Relaxed structures: LuNaSSe

A uniaxial stress strained LuNaSSe along [110]. Positive strain is tensile. The atoms and the rest of the lattice relaxed, so that the only stress is the imposed one.

LuNaSSe (I41md), relaxed in PBE (our DFT code):
{"group": "I4_1md", "cell": {"a": 5.612, "c": 11.711}, "sites": [["Lu", "4a", 0, 0, 0.5074], ["Na", "4a", 0, 0, 0.9905], ["S", "4a", 0, 0, 0.7343], ["Se", "4a", 0, 0, 0.2678]]}

LuNaSSe (I41md), relaxed in r2SCAN+D3(BJ)-ATM (our DFT code):
{"group": "I4_1md", "cell": {"a": 5.558, "c": 11.482}, "sites": [["Lu", "4a", 0, 0, 0.5067], ["Na", "4a", 0, 0, 0.9926], ["S", "4a", 0, 0, 0.7364], ["Se", "4a", 0, 0, 0.2643]]}

LuNaSSe (I41md), relaxed in PBE+D3 (CP2K):
{"group": "I4_1md", "cell": {"a": 5.566, "c": 11.516}, "sites": [["Lu", "4a", 0, 0, 0.5067], ["Na", "4a", 0, 0, 0.9932], ["S", "4a", 0, 0, 0.7356], ["Se", "4a", 0, 0, 0.2645]]}

LuNaSSe (I41md), +0.5% uniaxial strain along [110], relaxed in PBE (our DFT code):
{"group": "Fdd2", "cell": {"a": 7.921, "b": 7.976, "c": 11.699}, "sites": [["Lu", "8a", 0, 0, 0.4926], ["Na", "8a", 0, 0, 0.0093], ["S", "8a", 0, 0, 0.2656], ["Se", "8a", 0, 0, 0.7325]]}

LuNaSSe (I41md), +0.5% uniaxial strain along [110], relaxed in PBE+D3 (CP2K):
{"group": "Fdd2", "cell": {"a": 7.852, "b": 7.912, "c": 11.524}, "sites": [["Lu", "8a", 0, 0, 0.4932], ["Na", "8a", 0, 0, 0.0071], ["S", "8a", 0, 0, 0.2645], ["Se", "8a", 0, 0, 0.7352]]}

LuNaSSe (I41md), +1% uniaxial strain along [110], relaxed in PBE (our DFT code):
{"group": "Fdd2", "cell": {"a": 7.906, "b": 8.016, "c": 11.688}, "sites": [["Lu", "8a", 0, 0, 0.4927], ["Na", "8a", 0, 0, 0.0091], ["S", "8a", 0, 0, 0.2656], ["Se", "8a", 0, 0, 0.7327]]}

LuNaSSe (I41md), +1% uniaxial strain along [110], relaxed in PBE+D3 (CP2K):
{"group": "Fdd2", "cell": {"a": 7.84, "b": 7.952, "c": 11.502}, "sites": [["Lu", "8a", 0, 0, 0.4933], ["Na", "8a", 0, 0, 0.0067], ["S", "8a", 0, 0, 0.2643], ["Se", "8a", 0, 0, 0.7357]]}

LuNaSSe (I41md), +1.5% uniaxial strain along [110], relaxed in PBE (our DFT code):
{"group": "Fdd2", "cell": {"a": 7.891, "b": 8.056, "c": 11.676}, "sites": [["Lu", "8a", 0, 0, 0.4927], ["Na", "8a", 0, 0, 0.0089], ["S", "8a", 0, 0, 0.2655], ["Se", "8a", 0, 0, 0.7329]]}

LuNaSSe (I41md), +1.5% uniaxial strain along [110], relaxed in r2SCAN+D3(BJ)-ATM (our DFT code):
{"group": "Fdd2", "cell": {"a": 7.812, "b": 7.979, "c": 11.457}, "sites": [["Lu", "8a", 0, 0, 0.4934], ["Na", "8a", 0, 0, 0.0072], ["S", "8a", 0, 0, 0.2634], ["Se", "8a", 0, 0, 0.736]]}

LuNaSSe (I41md), +1.5% uniaxial strain along [110], relaxed in PBE+D3 (CP2K):
{"group": "Fdd2", "cell": {"a": 7.825, "b": 7.991, "c": 11.488}, "sites": [["Lu", "8a", 0, 0, 0.4935], ["Na", "8a", 0, 0, 0.0059], ["S", "8a", 0, 0, 0.2644], ["Se", "8a", 0, 0, 0.7362]]}

LuNaSSe (I41md), +1.5% uniaxial strain along [110], other dimensions held, relaxed in PBE (our DFT code):
{"group": "Fdd2", "cell": {"a": 7.936, "b": 8.056, "c": 11.711}, "sites": [["Lu", "8a", 0, 0, 0.4926], ["Na", "8a", 0, 0, 0.0091], ["S", "8a", 0, 0, 0.266], ["Se", "8a", 0, 0, 0.7323]]}

LuNaSSe (I41md), +1.5% uniaxial strain along [110], other dimensions held, relaxed in PBE+D3 (CP2K):
{"group": "Fdd2", "cell": {"a": 7.873, "b": 7.991, "c": 11.507}, "sites": [["Lu", "8a", 0, 0, 0.4934], ["Na", "8a", 0, 0, 0.0061], ["S", "8a", 0, 0, 0.2646], ["Se", "8a", 0, 0, 0.7358]]}
